Monoclinic Ca5Te3SSe from first principles

Ca5Te3SSe was modelled from Sr5S4Se (C2/m) by replacing 75% of the S by Te in an ordered pattern, then replacing Sr by Ca.

Method
We optimised the atoms and lattice with plane-wave HSE06 in our DFT code, keeping the symmetry. For comparison we relaxed it with r2SCAN (our DFT code) and the machine-learned potential SevenNet-0.

Computing times, on virtual CPUs of a shared AMD EPYC server
Method | k-points | One run
HSE06 (our DFT code) | 4×4×4 | 96 s on 4 CPUs
r2SCAN (our DFT code) | 6×6×6 | 3.5 min on 2 CPUs
GLLB-SC (GPAW) | 6×6×6 | not given
SevenNet-0 | n/a | under 1 s on 1 CPU
One run is the wall time to compute the 10-atom cell from scratch, at fixed geometry with those k-points, plus any analysis of its bands, orbitals and charges, which differs between methods. Semilocal runs correct the energies, forces and stresses of HSE06 (our DFT code) for a coarse k-mesh, and a single run's time leaves them out.

Spin-orbit coupling is left out of the properties listed below, though the crystal holds Te. The formation energy's elemental references include the S8 molecule. The HSE06 k-mesh is coarse, which can put its gap about 0.05 eV off.

Structure
The crystal is monoclinic (Cm). Its primitive cell in POSCAR format:
Ca5Te3SSe
1.0
0 -4.3338 0
-7.2527 2.1669 -0.0101
-1.9871 2.1669 -9.3027
Te S Se Ca
3 1 1 5
Direct
0.7993 0.9022 0.6964
0.2006 0.1032 0.298
0.599 0.2926 0.9053
0.3999 0.6963 0.1035
0.001 0.5056 0.4963
0.9893 0.9688 0.0097
0.8129 0.4265 0.1994
0.203 0.5997 0.8064
0.5877 0.7838 0.3916
0.4073 0.2214 0.5932

Stability
At 0 K, HSE06 finds no imaginary vibration at the zone centre.

Properties
Property | Method and value
Band gap (eV) | HSE06 gives 2.30, r2SCAN gives 1.89
Formation energy (eV/atom) | HSE06 gives −1.978, r2SCAN gives −2.077, SevenNet-0 gives −1.800
Volume per atom (Å³) | HSE06 gives 29.23, r2SCAN gives 29.22, SevenNet-0 gives 29.74
Bulk modulus (GPa) | SevenNet-0 gives 42

In HSE06 the gap is indirect. GLLB-SC in the program GPAW disagrees on the band gap, giving 3.10 eV. PBEsol in our DFT code disagrees on the band gap, giving 1.28 eV. The hybrid DD-RSH-CAM+SOC in our DFT code has no result, as it needs a permittivity, and no sound one was reached.